CsNaIn2Br4 (P2/m)

CsNaIn2Br4 was modelled from KNaIn2I4 (P2/m) by replacing I by Br, then replacing K by Cs.

r2SCAN: meta-GGA DFT (our DFT code), gave the structure
HSE06: hybrid DFT (our DFT code), relaxed for itself
PBEsol: plane-wave DFT (our DFT code), relaxed for itself

Computing times, on virtual CPUs of a shared AMD EPYC server
Method | k-points | One run
r2SCAN (our DFT code) | 3×6×3 | 49 s on 1 CPU
PBEsol (our DFT code) | 3×6×3 | 31 s on 1 CPU
r2SCAN+SOC (our DFT code) | 3×6×3 | 38 s on 2 CPUs
DD-PBE0 (VASP) | 2×3×2 | not given
HSE06 (our DFT code) | 2×4×2 | 54 s on 1 CPU
One run is the wall time to compute the 8-atom cell from scratch, at fixed geometry with those k-points, plus any analysis of its bands, orbitals and charges, which differs between methods. One run of DD-PBE0 (VASP) leaves out the run for its permittivity. Semilocal runs correct the energies, forces and stresses of HSE06 (our DFT code) for a coarse k-mesh, and a single run's time leaves them out.

A machine-learned potential finds that this structure, once disturbed, distorts and gains at least 8 meV per atom. The formation energy's elemental references include the Br2 molecule. The HSE06 k-mesh is coarse, which can put its gap about 0.05 eV off.

The crystal is monoclinic (P2/m). Its primitive cell in JSON:
{"lattice_angstrom": [[8.2926, 0.0, -0.0144], [0.0, 4.7346, 0.0], [-2.755, 0.0, 7.6866]], "species": ["Na", "Cs", "In", "In", "Br", "Br", "Br", "Br"], "fractional": [[0.5, 0.5, 0.0], [0.0, 0.0, 0.0], [0.0, 0.5, 0.5], [0.5, 0.0, 0.5], [0.267, 0.0, 0.7516], [0.733, 0.0, 0.2484], [0.2904, 0.5, 0.2426], [0.7096, 0.5, 0.7574]]}

Band gap (eV): r2SCAN gives 2.17, HSE06 gives 2.78, PBEsol gives 1.72
Formation energy (eV/atom): r2SCAN gives −1.345, HSE06 gives −1.245, PBEsol gives −1.181
Volume per atom (Å³): r2SCAN gives 37.70, HSE06 gives 38.69, PBEsol gives 35.96
Bulk modulus (GPa): HSE06 gives 14, PBEsol gives 18

In r2SCAN the gap is indirect; the valence edge is mainly Br p and In s; the conduction edge is mainly In p. The hybrid DD-PBE0 in the program VASP disagrees on the band gap, giving 3.48 eV.

At 0 K, r2SCAN finds it unstable, with imaginary vibration at the zone centre (down to 35i cm⁻¹).